Cubic Rb2ZnF6 from first principles

This crystal was derived from Cs2HgF6 (Fm-3m) by replacing Cs by Rb, then replacing Hg by Zn.

How was it computed?
The geometry is from r2SCAN (our DFT code, 500 eV cutoff) under symmetry constraints. Values from the hybrid HSE06 (our DFT code) and PBEsol (our DFT code) follow a separate relaxation.

Computing times, on virtual CPUs of a shared AMD EPYC server
Method | k-points | One run
r2SCAN (our DFT code) | 6×6×6 | 25 s on 1 CPU
r2SCAN (VASP) | 6×6×6 | not given
PBEsol (our DFT code) | 6×6×6 | 18 s on 1 CPU
r2SCAN+SOC (our DFT code) | 6×6×6 | 62 s on 2 CPUs
MS-PBEl (VASP) | 6×6×6 | not given
HISS (our DFT code) | 6×6×6 | 42 s on 4 CPUs
HSE06 (our DFT code) | 6×6×6 | 38 s on 4 CPUs
One run is the wall time to compute the 9-atom cell from scratch, at fixed geometry with those k-points, plus any analysis of its bands, orbitals and charges, which differs between methods.

HSE06 tends to make a metal's bands too wide and its moments too large, so a GGA is often nearer to measurement. The density of states is a broadened average over interpolated bands, and can be 20% or more from the value at the Fermi level itself. A review of the runs doubts the band gap and density of states, as a missing or small moment may come from starting with too little spin, or none.

Where are the atoms?
data_Rb2ZnF6
_symmetry_space_group_name_H-M 'Fm-3m'
_symmetry_Int_Tables_number 225
_cell_length_a 8.423
_cell_length_b 8.423
_cell_length_c 8.423
_cell_angle_alpha 90
_cell_angle_beta 90
_cell_angle_gamma 90
loop_
_atom_site_label
_atom_site_fract_x
_atom_site_fract_y
_atom_site_fract_z
F1 0 0 0.2229
Rb1 0.25 0.25 0.25
Zn1 0 0 0

What does the calculation predict?
Property | r2SCAN | HSE06 | PBEsol
Formation energy (eV/atom) | −2.192 | −1.866 | −2.006
Volume per atom (Å³) | 16.60 | 17.63 | 16.67
Bulk modulus (GPa) | n/a | n/a | 19
Density of states at E_F (states/eV per atom) | 1.05 | 0.98 | 1.08
Shear modulus (GPa) | n/a | n/a | 6
Debye temperature from elasticity (K) | n/a | n/a | 169

It has no band gap in r2SCAN, and the states at the Fermi level are mainly F p. It has none in HISS or HSE06 either. AM05 in the program VASP disagrees on the density of states at E_F, giving 1.39 states/eV per atom. MS-PBEl in the program VASP disagrees on the volume per atom, giving 18.95 Å³.

What is known of its stability?
At 0 K, r2SCAN finds no imaginary vibration at the zone centre, though the hybrid HISS in our DFT code finds it unstable, with imaginary vibration at the zone centre (down to 1387i cm⁻¹).